Orthorhombic CuGe2SSe2 from first principles

This crystal was derived from SnGe2SSe2 (Imm2; itself made from GeSe by substitution) by replacing Sn by Cu.

Method
r2SCAN: meta-GGA DFT (VASP), gave the structure
HSE06: hybrid DFT (VASP), at the r2SCAN geometry
PBEsol: plane-wave DFT (GPAW), relaxed for itself
MACE-MPA-0: machine-learned potential, relaxed for itself

Computing times, on virtual CPUs of a shared AMD EPYC server
Method | k-points | One run
r2SCAN (VASP) | 9×9×9 | not given
r2SCAN (GPAW) | 9×9×9 | 7.2 min on 6 CPUs
PBEsol (GPAW) | 9×9×9 | 2.5 min on 6 CPUs
HSE06 (VASP) | 8×8×8 | not given
MACE-MPA-0 | n/a | under 1 s on 1 CPU
One run is the wall time to compute the 6-atom cell from scratch, at fixed geometry with those k-points, plus any analysis of its bands, orbitals and charges, which differs between methods. HSE06 (VASP) takes its exact exchange from every second k-point along each axis.

A machine-learned potential finds that this structure, once disturbed, distorts and gains at least 26 meV per atom. The formation energy's elemental references include the S8 molecule. HSE06 tends to make a metal's bands too wide and its moments too large, so a GGA is often nearer to measurement. The density of states is a broadened average over interpolated bands, and can be 20% or more from the value at the Fermi level itself.

Structure
data_CuGe2SSe2
_symmetry_space_group_name_H-M 'Imm2'
_symmetry_Int_Tables_number 44
_cell_length_a 3.797
_cell_length_b 5.28
_cell_length_c 11.319
_cell_angle_alpha 90
_cell_angle_beta 90
_cell_angle_gamma 90
loop_
_atom_site_label
_atom_site_fract_x
_atom_site_fract_y
_atom_site_fract_z
S1 0.5 0 0.4944
Ge1 0 0 0.0008
Ge2 0 0 0.6562
Se1 0.5 0 0.1727
Se2 0 0.5 0.3312
Cu1 0 0 0.3449

Properties
Property | Method and value
Formation energy (eV/atom) | r2SCAN gives −0.139, PBEsol gives −0.210, MACE-MPA-0 gives −0.158
Volume per atom (Å³) | r2SCAN gives 18.91, PBEsol gives 18.36, MACE-MPA-0 gives 19.76
Density of states at E_F (states/eV per atom) | r2SCAN gives 0.33, HSE06 gives 0.25, PBEsol gives 0.35

It has no band gap in r2SCAN. It has none in HSE06 either.

Stability
At 0 K, MACE-MPA-0 finds it unstable, with imaginary vibration at the zone centre (down to 113i cm⁻¹).